Relaxed structures: CoNiSi4

Films of CoNiSi4 with (11-20) faces were cut to different thicknesses. Each has the bulk's composition, and bare surfaces. Indices refer to the conventional cell of the ordered crystal (R-3m). On the cubic axes of the simpler crystal in which Co and Ni aren't told apart, (11-20) is of the type {110}. The in-plane lattice was held at the bulk's, and all atoms relaxed.

The (11-20) surface of CoNiSi4 (R-3m), 7.6 Å film, relaxed in PBE (VASP):
24
Lattice="6.5999 0 0 -2.1909 6.2112 0 0 0 18.7038" pbc="T T F"
Ni 3.3 0 6.43
Si 5.587 0.754 6.48
Si 3.249 2.406 6.491
Co -1.095 3.106 6.46
Si 1.16 3.805 6.491
Si -1.178 5.457 6.48
Si 2.175 0.765 8.31
Si -0.045 2.332 8.346
Si 4.454 3.879 8.346
Si 2.234 5.446 8.31
Co 0 0 8.457
Ni 2.205 3.106 8.514
Ni 3.3 0 10.19
Co -1.095 3.106 10.247
Si 5.55 0.774 10.358
Si 3.33 2.341 10.393
Si 1.079 3.87 10.393
Si -1.14 5.437 10.358
Co 0 0 12.244
Si 2.255 0.7 12.213
Si -0.082 2.352 12.224
Si 4.491 3.859 12.224
Si 2.154 5.511 12.213
Ni 2.205 3.106 12.274
